Relaxed structures: MgZnO2

A uniaxial stress strained MgZnO2 along [0001]. Positive strain is tensile. The atoms and the rest of the lattice relaxed, so that the only stress is the imposed one.

MgZnO2 (P3m1), relaxed in PBE (SIESTA):
{"group": "P3m1", "cell": {"a": 3.315, "c": 15.573}, "sites": [["Mg", "1a", 0, 0, 0.1642], ["Mg", "1c", "2/3", "1/3", 0.6646], ["Mg", "1c", "2/3", "1/3", 0.997], ["O", "1a", 0, 0, 0.2938], ["O", "1a", 0, 0, 0.6294], ["O", "1a", 0, 0, 0.9622], ["O", "1c", "2/3", "1/3", 0.1264], ["O", "1c", "2/3", "1/3", 0.4624], ["O", "1c", "2/3", "1/3", 0.7942], ["Zn", "1a", 0, 0, 0.5003], ["Zn", "1a", 0, 0, 0.8333], ["Zn", "1c", "2/3", "1/3", 0.3329]]}

MgZnO2 (P3m1), -2% uniaxial strain along [0001], relaxed in PBEsol (Quantum ESPRESSO):
{"group": "P3m1", "cell": {"a": 3.284, "c": 15.093}, "sites": [["Mg", "1a", 0, 0, 0.163], ["Mg", "1c", "2/3", "1/3", 0.6639], ["Mg", "1c", "2/3", "1/3", 0.9962], ["O", "1a", 0, 0, 0.2946], ["O", "1a", 0, 0, 0.6304], ["O", "1a", 0, 0, 0.9635], ["O", "1c", "2/3", "1/3", 0.1272], ["O", "1c", "2/3", "1/3", 0.4633], ["O", "1c", "2/3", "1/3", 0.7955], ["Zn", "1a", 0, 0, 0.4991], ["Zn", "1a", 0, 0, 0.8325], ["Zn", "1c", "2/3", "1/3", 0.3314]]}

MgZnO2 (P3m1), -2% uniaxial strain along [0001], relaxed in PBE (SIESTA):
{"group": "P3m1", "cell": {"a": 3.338, "c": 15.262}, "sites": [["Mg", "1a", 0, 0, 0.163], ["Mg", "1c", "2/3", "1/3", 0.6632], ["Mg", "1c", "2/3", "1/3", 0.9959], ["O", "1a", 0, 0, 0.2951], ["O", "1a", 0, 0, 0.6304], ["O", "1a", 0, 0, 0.9638], ["O", "1c", "2/3", "1/3", 0.1276], ["O", "1c", "2/3", "1/3", 0.4638], ["O", "1c", "2/3", "1/3", 0.7955], ["Zn", "1a", 0, 0, 0.4985], ["Zn", "1a", 0, 0, 0.8321], ["Zn", "1c", "2/3", "1/3", 0.3317]]}

MgZnO2 (P3m1), -1% uniaxial strain along [0001], relaxed in PBE (SIESTA):
{"group": "P3m1", "cell": {"a": 3.326, "c": 15.418}, "sites": [["Mg", "1a", 0, 0, 0.1636], ["Mg", "1c", "2/3", "1/3", 0.6639], ["Mg", "1c", "2/3", "1/3", 0.9965], ["O", "1a", 0, 0, 0.2944], ["O", "1a", 0, 0, 0.6299], ["O", "1a", 0, 0, 0.963], ["O", "1c", "2/3", "1/3", 0.127], ["O", "1c", "2/3", "1/3", 0.463], ["O", "1c", "2/3", "1/3", 0.7948], ["Zn", "1a", 0, 0, 0.4995], ["Zn", "1a", 0, 0, 0.8328], ["Zn", "1c", "2/3", "1/3", 0.3322]]}

MgZnO2 (P3m1), +1% uniaxial strain along [0001], relaxed in PBE (SIESTA):
{"group": "P3m1", "cell": {"a": 3.306, "c": 15.729}, "sites": [["Mg", "1a", 0, 0, 0.165], ["Mg", "1c", "2/3", "1/3", 0.665], ["Mg", "1c", "2/3", "1/3", 0.9977], ["O", "1a", 0, 0, 0.2934], ["O", "1a", 0, 0, 0.6285], ["O", "1a", 0, 0, 0.9617], ["O", "1c", "2/3", "1/3", 0.1261], ["O", "1c", "2/3", "1/3", 0.4616], ["O", "1c", "2/3", "1/3", 0.7936], ["Zn", "1a", 0, 0, 0.5005], ["Zn", "1a", 0, 0, 0.8339], ["Zn", "1c", "2/3", "1/3", 0.3335]]}

MgZnO2 (P3m1), +2% uniaxial strain along [0001], relaxed in PBE (SIESTA):
{"group": "P3m1", "cell": {"a": 3.297, "c": 15.885}, "sites": [["Mg", "1a", 0, 0, 0.1654], ["Mg", "1c", "2/3", "1/3", 0.6653], ["Mg", "1c", "2/3", "1/3", 0.9983], ["O", "1a", 0, 0, 0.293], ["O", "1a", 0, 0, 0.6279], ["O", "1a", 0, 0, 0.9612], ["O", "1c", "2/3", "1/3", 0.1257], ["O", "1c", "2/3", "1/3", 0.4611], ["O", "1c", "2/3", "1/3", 0.7929], ["Zn", "1a", 0, 0, 0.501], ["Zn", "1a", 0, 0, 0.8344], ["Zn", "1c", "2/3", "1/3", 0.3342]]}

MgZnO2 (P3m1), +2% uniaxial strain along [0001], other dimensions held, relaxed in PBE (SIESTA):
{"group": "P3m1", "cell": {"a": 3.315, "c": 15.885}, "sites": [["Mg", "1a", 0, 0, 0.1652], ["Mg", "1c", "2/3", "1/3", 0.6652], ["Mg", "1c", "2/3", "1/3", 0.998], ["O", "1a", 0, 0, 0.2932], ["O", "1a", 0, 0, 0.6282], ["O", "1a", 0, 0, 0.9613], ["O", "1c", "2/3", "1/3", 0.1258], ["O", "1c", "2/3", "1/3", 0.4614], ["O", "1c", "2/3", "1/3", 0.7932], ["Zn", "1a", 0, 0, 0.5008], ["Zn", "1a", 0, 0, 0.8342], ["Zn", "1c", "2/3", "1/3", 0.334]]}
